BaSr4Al9 (R-3m)

BaSr4Al9 was modelled from Sr5Al9 (R-3m) by replacing 20% of the Sr by Ba in an ordered pattern.

We optimised the atoms and lattice with plane-wave PBE in GPAW, keeping the symmetry. For comparison we relaxed it with the machine-learned potential PET-MAD-S 1.6.

Computing times, on virtual CPUs of a shared server
Method | k-points | One run
PBE (GPAW) | 6×6×6 | 4.9 min on 8 CPUs
PET-MAD-S 1.6 | n/a | under 1 s on 1 CPU
One run is the wall time to compute the 14-atom cell from scratch, at fixed geometry with those k-points, plus any analysis of its bands, orbitals and charges, which differs between methods.

The density of states is a broadened average over interpolated bands, and can be 20% or more from the value at the Fermi level itself.

{"space_group": "R-3m (No. 166, hexagonal axes)", "abc_angstrom": [5.908, 5.908, 35.949], "angles": [90, 90, 120], "sites": [["Al", "3a", 0, 0, 0], ["Al", "6c", 0, 0, 0.123], ["Al", "18h", 0.1712, 0.3423, 0.0653], ["Ba", "3b", 0, 0, 0.5], ["Sr", "6c", 0, 0, 0.2177], ["Sr", "6c", 0, 0, 0.3173]]}

At 0 K, PET-MAD-S 1.6 finds no imaginary vibration in a supercell of 56 atoms. Its PBE energy of mixing from Sr5Al9 and Ba5Al9 in the R-3m structure is −9 meV/atom.

Formation energy (eV/atom): PBE gives −0.261, PET-MAD-S 1.6 gives −0.313
Volume per atom (Å³): PBE gives 25.87, PET-MAD-S 1.6 gives 25.68
Bulk modulus (GPa): PET-MAD-S 1.6 gives 44
Density of states within 0.4 eV of E_F (states/eV per atom): PBE gives 0.49

It has no band gap in PBE, and the states at the Fermi level are mainly Al p and Sr d.